Relaxed structures: Cd2SnZnO4

Hydrostatic pressure was applied to Cd2SnZnO4. The atoms and the lattice relaxed at each pressure.

Cd2SnZnO4 (Amm2), at 2 GPa, relaxed in PBE+D3(BJ) (VASP) (doubtful):
{"group": "Amm2", "cell": {"a": 4.333, "b": 7.006, "c": 7.146}, "sites": [["Cd", "4e", 0.5, 0.2364, 0.9051], ["O", "2b", 0.5, 0, 0.1317], ["O", "2b", 0.5, 0, 0.654], ["O", "4d", 0, 0.2272, 0.7971], ["Sn", "2a", 0, 0, 0.6077], ["Zn", "2a", 0, 0, 0.2022]]}

Cd2SnZnO4 (Amm2), at 2 GPa, relaxed in LDA (CP2K):
{"group": "Amm2", "cell": {"a": 4.186, "b": 6.94, "c": 7.18}, "sites": [["Cd", "4e", 0.5, 0.2317, 0.9075], ["O", "2b", 0.5, 0, 0.1289], ["O", "2b", 0.5, 0, 0.6618], ["O", "4d", 0, 0.2283, 0.7911], ["Sn", "2a", 0, 0, 0.6075], ["Zn", "2a", 0, 0, 0.2047]]}

Cd2SnZnO4 (Amm2), at 4 GPa, relaxed in PBE+D3(BJ) (VASP) (doubtful):
{"group": "Amm2", "cell": {"a": 4.337, "b": 6.96, "c": 7.049}, "sites": [["Cd", "4e", 0.5, 0.2386, 0.9047], ["O", "2b", 0.5, 0, 0.1338], ["O", "2b", 0.5, 0, 0.6532], ["O", "4d", 0, 0.2265, 0.799], ["Sn", "2a", 0, 0, 0.6066], ["Zn", "2a", 0, 0, 0.199]]}

Cd2SnZnO4 (Amm2), at 4 GPa, relaxed in LDA (CP2K):
{"group": "Amm2", "cell": {"a": 4.213, "b": 6.891, "c": 7.045}, "sites": [["Cd", "4e", 0.5, 0.2344, 0.907], ["O", "2b", 0.5, 0, 0.1327], ["O", "2b", 0.5, 0, 0.6567], ["O", "4d", 0, 0.2267, 0.7935], ["Sn", "2a", 0, 0, 0.6061], ["Zn", "2a", 0, 0, 0.2034]]}

Cd2SnZnO4 (Amm2), at 6 GPa, relaxed in LDA (CP2K):
{"group": "Amm2", "cell": {"a": 4.218, "b": 6.856, "c": 6.958}, "sites": [["Cd", "4e", 0.5, 0.2363, 0.9069], ["O", "2b", 0.5, 0, 0.1345], ["O", "2b", 0.5, 0, 0.6559], ["O", "4d", 0, 0.2261, 0.7949], ["Sn", "2a", 0, 0, 0.6052], ["Zn", "2a", 0, 0, 0.2009]]}

Cd2SnZnO4 (Amm2), at 8 GPa, relaxed in PBE+D3(BJ) (VASP) (doubtful):
{"group": "Amm2", "cell": {"a": 4.334, "b": 6.887, "c": 6.888}, "sites": [["Cd", "4e", 0.5, 0.2418, 0.9043], ["O", "2b", 0.5, 0, 0.1367], ["O", "2b", 0.5, 0, 0.6536], ["O", "4d", 0, 0.2254, 0.8023], ["Sn", "2a", 0, 0, 0.6043], ["Zn", "2a", 0, 0, 0.1922]]}

Cd2SnZnO4 (Amm2), at 8 GPa, relaxed in LDA (CP2K):
{"group": "Amm2", "cell": {"a": 4.223, "b": 6.824, "c": 6.875}, "sites": [["Cd", "4e", 0.5, 0.238, 0.9066], ["O", "2b", 0.5, 0, 0.1361], ["O", "2b", 0.5, 0, 0.6552], ["O", "4d", 0, 0.2255, 0.7964], ["Sn", "2a", 0, 0, 0.6043], ["Zn", "2a", 0, 0, 0.1983]]}
